Relaxed structures: Li2RhGa

In Li2RhGa, a fraction x of the Ga atoms was replaced by Al. Every composition used one cell of 16 atoms with 4 of these sites, and the atoms and the lattice relaxed.

Li2RhGa (F-43m), relaxed in optB88-vdW (VASP):
{"group": "F-43m", "cell": {"a": 5.978}, "sites": [["Ga", "4c", 0.25, 0.25, 0.25], ["Li", "4b", 0, 0, 0.5], ["Li", "4d", 0.25, 0.25, 0.75], ["Rh", "4a", 0, 0, 0]]}

Li2RhGa (F-43m), relaxed in LAK (VASP):
{"group": "F-43m", "cell": {"a": 6.03}, "sites": [["Ga", "4c", 0.25, 0.25, 0.25], ["Li", "4b", 0, 0, 0.5], ["Li", "4d", 0.25, 0.25, 0.75], ["Rh", "4a", 0, 0, 0]]}

Li8Rh4AlGa3 (P-43m), relaxed in PBEsol (GPAW):
{"group": "P-43m", "cell": {"a": 5.951}, "sites": [["Al", "1a", 0, 0, 0], ["Ga", "3c", 0, 0.5, 0.5], ["Li", "1b", 0.5, 0.5, 0.5], ["Li", "3d", 0, 0, 0.5], ["Li", "4e", 0.2527, 0.2527, 0.2527], ["Rh", "4e", 0.2488, 0.2488, 0.7512]]}

Li8Rh4AlGa3 (P-43m), relaxed in LAK (VASP):
{"group": "P-43m", "cell": {"a": 6.024}, "sites": [["Al", "1a", 0, 0, 0], ["Ga", "3c", 0, 0.5, 0.5], ["Li", "1b", 0.5, 0.5, 0.5], ["Li", "3d", 0, 0, 0.5], ["Li", "4e", 0.2523, 0.2523, 0.2523], ["Rh", "4e", 0.2468, 0.2468, 0.7532]]}

Li4Rh2AlGa (P-4m2), relaxed in r2SCAN (VASP):
{"group": "P-4m2", "cell": {"a": 4.2, "c": 5.962}, "sites": [["Al", "1c", 0.5, 0.5, 0.5], ["Ga", "1a", 0, 0, 0], ["Li", "1b", 0.5, 0.5, 0], ["Li", "1d", 0, 0, 0.5], ["Li", "2g", 0, 0.5, 0.7573], ["Rh", "2g", 0, 0.5, 0.2534]]}

Li4Rh2AlGa (P-4m2), relaxed in PBEsol (GPAW):
{"group": "P-4m2", "cell": {"a": 4.208, "c": 5.964}, "sites": [["Al", "1c", 0.5, 0.5, 0.5], ["Ga", "1a", 0, 0, 0], ["Li", "1b", 0.5, 0.5, 0], ["Li", "1d", 0, 0, 0.5], ["Li", "2g", 0, 0.5, 0.7558], ["Rh", "2g", 0, 0.5, 0.2523]]}

Li4Rh2AlGa (P-4m2), relaxed in optB88-vdW (VASP):
{"group": "P-4m2", "cell": {"a": 4.225, "c": 5.988}, "sites": [["Al", "1c", 0.5, 0.5, 0.5], ["Ga", "1a", 0, 0, 0], ["Li", "1b", 0.5, 0.5, 0], ["Li", "1d", 0, 0, 0.5], ["Li", "2g", 0, 0.5, 0.7568], ["Rh", "2g", 0, 0.5, 0.2543]]}

Li4Rh2AlGa (P-4m2), relaxed in LAK (VASP):
{"group": "P-4m2", "cell": {"a": 4.253, "c": 6.029}, "sites": [["Al", "1c", 0.5, 0.5, 0.5], ["Ga", "1a", 0, 0, 0], ["Li", "1b", 0.5, 0.5, 0], ["Li", "1d", 0, 0, 0.5], ["Li", "2g", 0, 0.5, 0.7554], ["Rh", "2g", 0, 0.5, 0.2563]]}

Li4Rh2AlGa (P-4m2), relaxed in SCAN+rVV10 (VASP):
{"group": "P-4m2", "cell": {"a": 4.18, "c": 5.898}, "sites": [["Al", "1c", 0.5, 0.5, 0.5], ["Ga", "1a", 0, 0, 0], ["Li", "1b", 0.5, 0.5, 0], ["Li", "1d", 0, 0, 0.5], ["Li", "2g", 0, 0.5, 0.7571], ["Rh", "2g", 0, 0.5, 0.2544]]}

Li8Rh4Al3Ga (P-43m), relaxed in PBEsol (GPAW) (doubtful: two programs disagree under PBEsol):
{"group": "P-43m", "cell": {"a": 5.96}, "sites": [["Al", "3c", 0, 0.5, 0.5], ["Ga", "1a", 0, 0, 0], ["Li", "1b", 0.5, 0.5, 0.5], ["Li", "3d", 0, 0, 0.5], ["Li", "4e", 0.2469, 0.2469, 0.2469], ["Rh", "4e", 0.251, 0.251, 0.749]]}

Li8Rh4Al3Ga (P-43m), relaxed in LAK (VASP):
{"group": "P-43m", "cell": {"a": 6.016}, "sites": [["Al", "3c", 0, 0.5, 0.5], ["Ga", "1a", 0, 0, 0], ["Li", "1b", 0.5, 0.5, 0.5], ["Li", "3d", 0, 0, 0.5], ["Li", "4e", 0.2472, 0.2472, 0.2472], ["Rh", "4e", 0.2529, 0.2529, 0.7471]]}

Li8Rh4Al3Ga (P-43m), relaxed in SCAN+rVV10 (VASP):
{"group": "P-43m", "cell": {"a": 5.907}, "sites": [["Al", "3c", 0, 0.5, 0.5], ["Ga", "1a", 0, 0, 0], ["Li", "1b", 0.5, 0.5, 0.5], ["Li", "3d", 0, 0, 0.5], ["Li", "4e", 0.2454, 0.2454, 0.2454], ["Rh", "4e", 0.2515, 0.2515, 0.7485]]}

Li2RhAl (F-43m), relaxed in r2SCAN (VASP):
{"group": "F-43m", "cell": {"a": 5.957}, "sites": [["Al", "4c", 0.25, 0.25, 0.25], ["Li", "4b", 0, 0, 0.5], ["Li", "4d", 0.25, 0.25, 0.75], ["Rh", "4a", 0, 0, 0]]}

Li2RhAl (F-43m), relaxed in SCAN+rVV10 (VASP):
{"group": "F-43m", "cell": {"a": 5.914}, "sites": [["Al", "4c", 0.25, 0.25, 0.25], ["Li", "4b", 0, 0, 0.5], ["Li", "4d", 0.25, 0.25, 0.75], ["Rh", "4a", 0, 0, 0]]}
